Crystal record: Sr3RuFe2O9 (P-3m1)

The starting structure is a calculated one from the Alexandria database (agm004672334).

The geometry is from PBEsol (GPAW, 800 eV cutoff) under symmetry constraints. Single-point runs followed with the hybrid HSE06 (VASP) and SCAN+rVV10 (VASP). Values from r2SCAN (VASP) follow a separate relaxation.

Computing times, on virtual CPUs of a shared Intel Xeon server
Method | k-points | One run
PBEsol (GPAW) | 7×7×5 | 4 min on 8 CPUs
SCAN+rVV10 (VASP) | 7×7×5 | not given
r2SCAN (VASP) | 7×7×5 | not given
HSE06 (VASP) | 4×4×3 | not given
One run is the wall time to compute the 15-atom cell from scratch, at fixed geometry with those k-points, plus any analysis of its bands, orbitals and charges, which differs between methods.

SCAN+rVV10 is the meta-GGA SCAN with nonlocal correlation for dispersion forces. The density of states is a broadened average over interpolated bands, and can be 20% or more from the value at the Fermi level itself. Bulk Sr3RuFe2O9 was computed with parallel spins. At its relaxed geometry under PBEsol, the lower of two antiparallel starts ends about 30 meV per magnetic atom higher, and no other order was tried.

Trigonal, P-3m1 (No. 164), with a = 5.448 Å, c = 6.680 Å
O 3e (0, 1/2, 0), 6i (0.3358, 0.1679, 0.332)
Fe 2d (2/3, 1/3, 0.159)
Sr 1a (0, 0, 0), 2d (1/3, 2/3, 0.332)
Ru 1b (0, 0, 1/2)

Method | Formation energy (eV/atom) | Spin moment per atom (μB) | Volume per atom (Å³) | Density of states within 0.4 eV of E_F (states/eV per atom)
PBEsol | −1.999 | 0.63 | 11.45 | 0.42
HSE06 | n/a | 0.80 | n/a | n/a
SCAN+rVV10 | n/a | 0.73 | n/a | 0.19
r2SCAN | −2.248 | 0.76 | 11.79 | 0.19

It has no band gap in PBEsol, and the states at the Fermi level are mainly Ru d, Fe d and O p. PBEsol+DMFT in the program w2dynamics has no result, as it moved more charge than its fixed density allows.